Relaxed structures: TmSb

In TmSb, every Sb atom was replaced by P or As. Each began in the structure of TmSb, and the atoms and the lattice relaxed within its symmetry.

TmAs (Fm-3m), held on the lattice of TmSb, spin-polarized, relaxed in PBEsol (VASP):
{"group": "Fm-3m", "cell": {"a": 6.117}, "sites": [["As", "4a", 0, 0, 0], ["Tm", "4b", 0, 0, 0.5]]}
